Relaxed structures: MnZn4Se5

The amount of Br in MnZn4Se5 was varied, by putting it in place of one Se atom (site 1 of 5) in cells of 30 and 10 atoms. In each cell the atoms and the lattice relaxed.

MnZn4Se5 (R3m), spin-polarized, relaxed in PBE:
{"group": "R3m", "cell": {"a": 4.076, "c": 50.005}, "sites": [["Mn", "3a", 0, 0, 0.3504], ["Se", "3a", 0, 0, 0.1999], ["Se", "3a", 0, 0, 0.401], ["Se", "3a", 0, 0, 0.5992], ["Se", "3a", 0, 0, 0.8006], ["Se", "3a", 0, 0, 0.9985], ["Zn", "3a", 0, 0, 0.1503], ["Zn", "3a", 0, 0, 0.5496], ["Zn", "3a", 0, 0, 0.751], ["Zn", "3a", 0, 0, 0.9488]]}

Br substituting for Se (site 1 of 5) in MnZn4Se5 (R3m), 6.67% Br, spin-polarized, relaxed in PBE:
30
Lattice="-0.0001 -7.0561 -0.0049 -6.0739 -3.5281 -0.0025 -0.0001 2.3404 -16.7385" pbc="T T T"
Se -0.21 -4.552 -16.685
Se -1.815 -1.023 -16.683
Br -4.049 -4.894 -16.599
Zn -0.015 -4.688 -14.247
Zn -2.01 -1.16 -14.244
Zn -4.049 -4.708 -13.939
Se -4.049 -2.321 -13.388
Se -2.002 -5.889 -13.327
Se -0.023 -2.361 -13.325
Zn -4.049 -2.339 -10.88
Zn -2.018 -5.883 -10.842
Zn -0.007 -2.355 -10.839
Se -4.049 -7.064 -10.037
Se -6.065 -3.53 -10.039
Se -2.034 -3.53 -10.039
Zn -4.049 -7.076 -7.545
Zn -2.023 -3.53 -7.547
Zn -0.002 -0.002 -7.545
Se -4.049 -4.72 -6.761
Se -0.004 -4.716 -6.719
Se -2.021 -1.188 -6.717
Zn -4.049 -4.718 -4.283
Zn -0.009 -4.733 -4.221
Zn -2.016 -1.205 -4.219
Se -6.051 -5.904 -3.416
Se -2.048 -5.904 -3.415
Se -4.049 -2.388 -3.42
Mn -4.05 -3.021 -0.975
Mn -5.776 -5.605 -0.921
Mn -2.322 -5.604 -0.921

Br substituting for Se (site 1 of 5) in MnZn4Se5 (R3m), 20% Br, spin-polarized, relaxed in PBE:
10
Lattice="2.0259 3.5089 0 2.026 -3.509 0.0001 -2.0259 -1.1696 -17.1643" pbc="T T T"
Br 2.026 -1.17 -16.95
Zn 2.026 -1.17 -14.329
Se 0 -2.339 -13.592
Zn 0 -2.339 -11.06
Se 0 0 -10.256
Zn 0 0 -7.748
Se 2.026 -1.17 -6.934
Zn 2.026 -1.169 -4.428
Se 2.025 1.17 -3.628
Mn 2.026 1.169 -1.188
